Computed properties of BaSrZrSnO6 (P42/m)

BaSrZrSnO6 was derived from BaSrZr2O6 (I-42m; itself made from SrTiO3 by substitution) by replacing 50% of the Zr by Ti in an ordered pattern, then rearranging the Sr and Ba atoms into a pattern of space group P42/m, then replacing Ti by Sn.

PBEsol: plane-wave DFT, gave the structure
HSE06: hybrid DFT, at the PBEsol geometry
MACE-MPA-0: machine-learned potential, relaxed for itself

Computing times, on virtual CPUs of a shared Intel Xeon (Granite Rapids) server
Method | k-points | One run
PBEsol | 4×4×3 | 45 s on 1 CPU
r2SCAN | 4×4×3 | 96 s on 2 CPUs
HSE06 | 2×2×2 | 3.3 min on 1 CPU
MACE-MPA-0 | n/a | under 1 s on 1 CPU
One run is the wall time to compute the 20-atom cell from scratch, at fixed geometry with those k-points, plus any analysis of its bands, orbitals and charges, which differs between methods.

The crystal is tetragonal (P42/m). Its primitive cell in extended XYZ format, in Å:
20
Lattice="0 5.795 0 5.795 0 0 0 0 -8.2788" pbc="T T T"
O 1.642 1.65 -6.273
O 4.579 4.592 -2.134
O 1.203 4.579 -6.273
O 4.145 1.642 -2.134
O 4.592 1.216 -6.273
O 1.65 4.153 -2.134
O 1.216 1.203 -2.134
O 4.153 4.145 -6.273
O 0 2.897 -0.058
O 2.897 0 -4.197
O 2.897 0 -0.07
O 0 2.897 -4.209
Sr 0 0 -4.203
Sr 0 0 -0.064
Ba 2.897 2.897 -0.064
Ba 2.897 2.897 -4.203
Sn 0 2.897 -6.273
Sn 2.897 0 -2.134
Zr 2.897 0 -6.273
Zr 0 2.897 -2.134

Method | Band gap (eV) | Formation energy (eV/atom) | Volume per atom (Å³) | Harmonic-mean electron mass (m_e)
PBEsol | 4.09 | −2.855 | 13.90 | 0.492
HSE06 | 5.84 | n/a | n/a | n/a
MACE-MPA-0 | n/a | −2.880 | 14.56 | n/a

In PBEsol the gap is direct; the valence edge is mainly O p; the conduction edge is mainly Sn s and Zr d.

At 0 K, PBEsol finds it unstable, with imaginary vibration at the zone centre (down to 54i cm⁻¹).